Relaxed structures: IrSn2

Biaxial strain was applied to IrSn2 in the (001) plane. Positive strain is tensile. The atoms and the rest of the lattice relaxed, so that the only stress is the imposed one.

IrSn2 (Fm-3m), relaxed in BLYP (VASP):
{"group": "Fm-3m", "cell": {"a": 6.583}, "sites": [["Ir", "4a", 0, 0, 0], ["Sn", "8c", 0.25, 0.25, 0.25]]}

IrSn2 (Fm-3m), -0.8% biaxial strain in the (001) plane, relaxed in r2SCAN (VASP):
{"group": "I4/mmm", "cell": {"a": 4.471, "c": 6.434}, "sites": [["Ir", "2a", 0, 0, 0], ["Sn", "4d", 0, 0.5, 0.25]]}

IrSn2 (Fm-3m), -0.8% biaxial strain in the (001) plane, relaxed in PBEsol (GPAW):
{"group": "I4/mmm", "cell": {"a": 4.445, "c": 6.397}, "sites": [["Ir", "2a", 0, 0, 0], ["Sn", "4d", 0, 0.5, 0.25]]}

IrSn2 (Fm-3m), -0.8% biaxial strain in the (001) plane, relaxed in BLYP (VASP):
{"group": "I4/mmm", "cell": {"a": 4.618, "c": 6.636}, "sites": [["Ir", "2a", 0, 0, 0], ["Sn", "4d", 0, 0.5, 0.25]]}

IrSn2 (Fm-3m), +0.8% biaxial strain in the (001) plane, relaxed in r2SCAN (VASP):
{"group": "I4/mmm", "cell": {"a": 4.543, "c": 6.316}, "sites": [["Ir", "2a", 0, 0, 0], ["Sn", "4d", 0, 0.5, 0.25]]}

IrSn2 (Fm-3m), +0.8% biaxial strain in the (001) plane, relaxed in PBEsol (GPAW):
{"group": "I4/mmm", "cell": {"a": 4.517, "c": 6.28}, "sites": [["Ir", "2a", 0, 0, 0], ["Sn", "4d", 0, 0.5, 0.25]]}

IrSn2 (Fm-3m), +0.8% biaxial strain in the (001) plane, relaxed in BLYP (VASP):
{"group": "I4/mmm", "cell": {"a": 4.692, "c": 6.536}, "sites": [["Ir", "2a", 0, 0, 0], ["Sn", "4d", 0, 0.5, 0.25]]}

IrSn2 (Fm-3m), +1.6% biaxial strain in the (001) plane, relaxed in r2SCAN (VASP):
{"group": "I4/mmm", "cell": {"a": 4.579, "c": 6.262}, "sites": [["Ir", "2a", 0, 0, 0], ["Sn", "4d", 0, 0.5, 0.25]]}

IrSn2 (Fm-3m), +1.6% biaxial strain in the (001) plane, relaxed in PBEsol (GPAW):
{"group": "I4/mmm", "cell": {"a": 4.553, "c": 6.227}, "sites": [["Ir", "2a", 0, 0, 0], ["Sn", "4d", 0, 0.5, 0.25]]}

IrSn2 (Fm-3m), +1.6% biaxial strain in the (001) plane, relaxed in BLYP (VASP):
{"group": "I4/mmm", "cell": {"a": 4.729, "c": 6.49}, "sites": [["Ir", "2a", 0, 0, 0], ["Sn", "4d", 0, 0.5, 0.25]]}

IrSn2 (Fm-3m), +1.6% biaxial strain in the (001) plane, other dimensions held, relaxed in r2SCAN (VASP):
{"group": "I4/mmm", "cell": {"a": 4.579, "c": 6.374}, "sites": [["Ir", "2a", 0, 0, 0], ["Sn", "4d", 0, 0.5, 0.25]]}

IrSn2 (Fm-3m), +1.6% biaxial strain in the (001) plane, other dimensions held, relaxed in PBEsol (GPAW):
{"group": "I4/mmm", "cell": {"a": 4.553, "c": 6.337}, "sites": [["Ir", "2a", 0, 0, 0], ["Sn", "4d", 0, 0.5, 0.25]]}

IrSn2 (Fm-3m), +1.6% biaxial strain in the (001) plane, other dimensions held, relaxed in BLYP (VASP):
{"group": "I4/mmm", "cell": {"a": 4.729, "c": 6.583}, "sites": [["Ir", "2a", 0, 0, 0], ["Sn", "4d", 0, 0.5, 0.25]]}
